Tetragonal CuCoSn4 from first principles

This crystal was modelled from FeCoSn4 (I422) by replacing Fe by Cu.

Method
Structure relaxed by PBEsol in the program GPAW. Also run on that structure: MVS (VASP). Relaxed separately: the machine-learned potential PET-OMat-S and r2SCAN (VASP).

Computing times, on virtual CPUs of a shared Intel Xeon server
Method | k-points | One run
PBEsol (GPAW) | 8×8×8 | 2.6 min on 2 CPUs
r2SCAN (VASP) | 8×8×8 | not given
MVS (VASP) | 8×8×8 | not given
PET-OMat-S | n/a | under 1 s on 1 CPU
One run is the wall time to compute the 6-atom cell from scratch, at fixed geometry with those k-points, plus any analysis of its bands, orbitals and charges, which differs between methods.

The properties listed below are for a state with no moment on Co. MVS is the meta-GGA “made very simple”, a forerunner of SCAN. The density of states is a broadened average over interpolated bands, and can be 20% or more from the value at the Fermi level itself.

Structure
The crystal is tetragonal (I422). Its primitive cell in fractional coordinates:
a, b, c = 5.299, 5.299, 5.299 Å; α, β, γ = 105.45°, 105.45°, 117.85°
Cu 0 0 0
Co 0.5 0.5 0
Sn 0.0849 0.5849 0.1698
Sn 0.5849 0.4151 0.5
Sn 0.4151 0.9151 0.8302
Sn 0.9151 0.0849 0.5

Stability
At 0 K, PET-OMat-S finds no imaginary vibration in a supercell of 48 atoms.

Properties
Formation energy (eV/atom): PBEsol gives −0.053, PET-OMat-S gives −0.006, r2SCAN gives 0.150
Volume per atom (Å³): PBEsol gives 18.78, PET-OMat-S gives 19.86, r2SCAN gives 19.18
Bulk modulus (GPa): PET-OMat-S gives 69
Density of states at E_F (states/eV per atom): PBEsol gives 0.59, r2SCAN gives 0.56, MVS gives 0.44

It has no band gap in PBEsol. The hybrid HSE06 in the program VASP has no result, as it failed a test of convergence.